Relaxed structures: SrAuZnSi2

Films of SrAuZnSi2 with (100) faces were cut to different thicknesses. Each has the bulk's composition, and bare surfaces. The in-plane lattice was held at the bulk's, and all atoms relaxed.

The (100) surface of SrAuZnSi2 (I-4m2), 4.3 Å film, relaxed in r2SCAN:
10
Lattice="4.3132 0 0 0 10.3466 0 0 0 15.1354" pbc="T T F"
Sr 2.157 5.049 6.382
Si 2.157 9.197 6.426
Zn 0 7.954 6.467
Si 2.157 1.226 6.59
Au 0 2.441 6.739
Au 2.157 7.614 8.396
Si 0 6.4 8.546
Zn 2.157 2.781 8.668
Si 0 4.023 8.709
Sr 0 10.222 8.754

The (100) surface of SrAuZnSi2 (I-4m2), 4.3 Å film, relaxed in PBEsol:
10
Lattice="4.2707 0 0 0 10.294 0 0 0 15.1354" pbc="T T F"
Sr 2.135 5.024 6.413
Si 2.135 9.144 6.417
Zn 0 7.898 6.47
Si 2.135 1.227 6.579
Au 0 2.441 6.741
Au 2.135 7.588 8.395
Si 0 6.374 8.557
Zn 2.135 2.751 8.666
Si 0 3.997 8.718
Sr 0 10.171 8.722

The (100) surface of SrAuZnSi2 (I-4m2), 6.4 Å film, relaxed in r2SCAN:
15
Lattice="4.3132 0 0 0 10.3466 0 0 0 17.2708" pbc="T T F"
Si 2.157 1.197 6.342
Zn 0 8.009 6.377
Si 2.157 9.147 6.363
Sr 2.157 5.119 6.485
Au 0 2.415 6.666
Zn 2.157 2.5 8.635
Si 0 4.025 8.635
Si 0 6.451 8.635
Au 2.157 7.76 8.635
Sr 0 10.264 8.635
Au 0 2.415 10.605
Sr 2.157 5.119 10.786
Si 2.157 1.197 10.929
Zn 0 8.009 10.894
Si 2.157 9.147 10.908

The (100) surface of SrAuZnSi2 (I-4m2), 6.4 Å film, relaxed in PBEsol:
15
Lattice="4.2707 0 0 0 10.294 0 0 0 17.2708" pbc="T T F"
Si 2.135 1.194 6.357
Zn 0 7.933 6.418
Si 2.135 9.095 6.384
Sr 2.135 5.094 6.504
Au 0 2.418 6.673
Zn 2.135 2.492 8.635
Si 0 4.004 8.635
Si 0 6.426 8.635
Au 2.135 7.738 8.635
Sr 0 10.224 8.635
Au 0 2.418 10.597
Sr 2.135 5.094 10.767
Si 2.135 1.194 10.914
Zn 0 7.933 10.852
Si 2.135 9.095 10.887

The (100) surface of SrAuZnSi2 (I-4m2), 8.5 Å film, relaxed in r2SCAN:
20
Lattice="4.3132 0 0 0 10.3466 0 0 0 19.4062" pbc="T T F"
Si 2.157 1.113 6.377
Sr 2.157 5.298 6.399
Zn 0 7.977 6.419
Si 2.157 9.086 6.474
Au 0 2.336 6.63
Si 0 4.047 8.449
Zn 2.157 2.582 8.523
Si 0 6.446 8.466
Sr 0 10.268 8.727
Au 2.157 7.753 8.865
Au 0 2.58 10.541
Sr 2.157 5.095 10.679
Si 2.157 1.272 10.94
Zn 0 7.756 10.883
Si 2.157 9.221 10.957
Au 2.157 7.51 12.776
Si 0 3.912 12.932
Sr 0 0.124 13.007
Zn 2.157 2.804 12.987
Si 0 6.286 13.029

The (100) surface of SrAuZnSi2 (I-4m2), 8.5 Å film, relaxed in PBEsol:
20
Lattice="4.2707 0 0 0 10.294 0 0 0 19.4062" pbc="T T F"
Si 2.135 1.123 6.398
Sr 2.135 5.246 6.436
Zn 0 7.913 6.434
Si 2.135 9.033 6.513
Au 0 2.343 6.647
Si 0 4.024 8.475
Si 0 6.418 8.485
Zn 2.135 2.556 8.555
Sr 0 10.229 8.733
Au 2.135 7.732 8.838
Au 0 2.586 10.568
Sr 2.135 5.082 10.673
Si 2.135 1.271 10.921
Zn 0 7.703 10.851
Si 2.135 9.171 10.932
Au 2.135 7.49 12.759
Si 0 3.886 12.893
Sr 0 0.099 12.97
Zn 2.135 2.766 12.972
Si 0 6.269 13.009
